Relaxed structures: Ca6GeO8

One point defect at a time was put into Ca6GeO8: O vacancy (6-fold site); Ca vacancy; O interstitial. The perfect cell has 30 atoms. Its lattice was held, and the atoms relaxed.

Ca6GeO8 (Fm-3m), relaxed in r2SCAN:
{"group": "Fm-3m", "cell": {"a": 9.399}, "sites": [["Ca", "24d", 0, 0.25, 0.25], ["Ge", "4a", 0, 0, 0], ["O", "8c", 0.25, 0.25, 0.25], ["O", "24e", 0, 0, 0.2092]]}

A neutral O vacancy (6-fold site) in Ca6GeO8 (Fm-3m), 30-atom cell, relaxed in r2SCAN:
{"group": "P-4m2", "cell": {"a": 6.646, "c": 9.399}, "sites": [["Ca", "2e", 0, 0, 0.2513], ["Ca", "2f", 0.5, 0.5, 0.2541], ["Ca", "4h", 0.2469, 0.2469, 0], ["Ca", "4i", 0.2496, 0.2496, 0.5], ["Ge", "2g", 0, 0.5, 0.2502], ["O", "1a", 0, 0, 0], ["O", "1c", 0.5, 0.5, 0.5], ["O", "1d", 0, 0, 0.5], ["O", "2g", 0, 0.5, 0.0415], ["O", "2g", 0, 0.5, 0.46], ["O", "8l", 0.2091, 0.2907, 0.2503]]}

A neutral O vacancy (6-fold site) in Ca6GeO8 (Fm-3m), 30-atom cell, relaxed in PBEsol:
{"group": "P-4m2", "cell": {"a": 6.619, "c": 9.36}, "sites": [["Ca", "2e", 0, 0, 0.2515], ["Ca", "2f", 0.5, 0.5, 0.2545], ["Ca", "4h", 0.2466, 0.2466, 0], ["Ca", "4i", 0.2495, 0.2495, 0.5], ["Ge", "2g", 0, 0.5, 0.2502], ["O", "1a", 0, 0, 0], ["O", "1c", 0.5, 0.5, 0.5], ["O", "1d", 0, 0, 0.5], ["O", "2g", 0, 0.5, 0.0397], ["O", "2g", 0, 0.5, 0.4615], ["O", "8l", 0.2109, 0.2891, 0.25]]}

A neutral Ca vacancy in Ca6GeO8 (Fm-3m), 30-atom cell, spin-polarized, relaxed in r2SCAN:
{"group": "C2/m", "cell": {"a": 9.399, "b": 9.399, "c": 9.399, "beta": 90.0}, "sites": [["Ca", "2a", 0, 0, 0], ["Ca", "2c", 0, 0, 0.5], ["Ca", "2d", 0, 0.5, 0.5], ["Ca", "4e", 0.25, 0.25, 0], ["Ca", "4f", 0.25, 0.25, 0.5], ["Ca", "8j", 0.0006, 0.2591, 0.2436], ["Ge", "4i", 0.2455, 0, 0.2557], ["O", "4g", 0, 0.2348, 0], ["O", "4h", 0, 0.2513, 0.5], ["O", "4i", 0.04, 0, 0.2515], ["O", "4i", 0.0515, 0.5, 0.7382], ["O", "4i", 0.2406, 0, 0.0511], ["O", "4i", 0.248, 0, 0.463], ["O", "8j", 0.2479, 0.2098, 0.2514]]}

A neutral Ca vacancy in Ca6GeO8 (Fm-3m), 30-atom cell, spin-polarized, relaxed in PBEsol:
{"group": "C2/m", "cell": {"a": 9.36, "b": 9.36, "c": 9.36, "beta": 90.0}, "sites": [["Ca", "2a", 0, 0, 0], ["Ca", "2c", 0, 0, 0.5], ["Ca", "2d", 0, 0.5, 0.5], ["Ca", "4e", 0.25, 0.25, 0], ["Ca", "4f", 0.25, 0.25, 0.5], ["Ca", "8j", 0.0006, 0.2599, 0.2433], ["Ge", "4i", 0.2459, 0, 0.2542], ["O", "4g", 0, 0.235, 0], ["O", "4h", 0, 0.2512, 0.5], ["O", "4i", 0.0382, 0, 0.2528], ["O", "4i", 0.0501, 0.5, 0.7371], ["O", "4i", 0.2394, 0, 0.0498], ["O", "4i", 0.2476, 0, 0.4641], ["O", "8j", 0.248, 0.2119, 0.2511]]}

A neutral O interstitial in Ca6GeO8 (Fm-3m), 30-atom cell, relaxed in r2SCAN:
31
Lattice="4.6997 -4.6997 0 4.6997 4.6997 0 0 0 9.3994" pbc="T T T"
O 1.986 -0.034 0.007
O 7.417 -0.034 0.007
O 4.702 2.672 0.018
Ge 4.702 4.655 0.006
O 4.702 4.671 1.928
Ca 4.702 -2.387 2.248
Ca 4.702 2.346 2.345
Ca 2.347 -0.034 2.358
Ca 7.056 -0.034 2.358
O 2.35 2.316 2.35
O 7.054 2.316 2.35
O 4.702 0 2.771
O 4.702 -2.043 4.496
Ca 2.443 -2.425 4.704
Ca 6.961 -2.425 4.704
O 2.836 -0.03 4.701
O 6.567 -0.03 4.701
Ge 4.702 0.2 4.714
O 4.702 2.061 4.705
O 4.702 -3.43 5.059
O 4.702 0.002 6.635
Ca 2.303 -0.012 7.025
Ca 7.101 -0.012 7.025
O 2.358 2.346 7.046
O 7.046 2.346 7.046
Ca 4.702 -2.369 7.08
Ca 4.702 2.336 7.073
O 4.702 4.641 7.514
O 4.702 -2.755 9.376
Ca 2.367 2.315 9.392
Ca 7.036 2.315 9.392

A neutral O interstitial in Ca6GeO8 (Fm-3m), 30-atom cell, relaxed in PBEsol:
31
Lattice="4.6801 -4.6801 0 4.6801 4.6801 0 0 0 9.3602" pbc="T T T"
O 1.989 -0.037 0.008
O 7.375 -0.037 0.008
O 4.682 2.645 0.017
Ge 4.682 4.63 0.006
O 4.682 4.647 1.938
Ca 4.682 -2.377 2.217
Ca 2.338 -0.038 2.349
Ca 7.027 -0.038 2.349
O 2.342 2.302 2.337
Ca 4.682 2.33 2.342
O 7.022 2.302 2.337
O 4.682 -0.007 2.744
O 4.682 -2.015 4.436
Ca 2.435 -2.416 4.686
Ca 6.929 -2.416 4.686
O 2.8 -0.03 4.683
O 6.564 -0.03 4.683
Ge 4.682 0.181 4.696
O 4.682 2.055 4.685
O 4.682 -3.363 5.066
O 4.682 -0.003 6.624
Ca 2.289 -0.01 6.995
Ca 7.076 -0.01 6.995
O 2.351 2.338 7.021
Ca 4.682 2.323 7.035
O 7.014 2.338 7.021
Ca 4.682 -2.343 7.078
O 4.682 4.622 7.463
O 4.682 -2.736 9.335
Ca 2.367 2.3 9.353
Ca 6.998 2.3 9.353
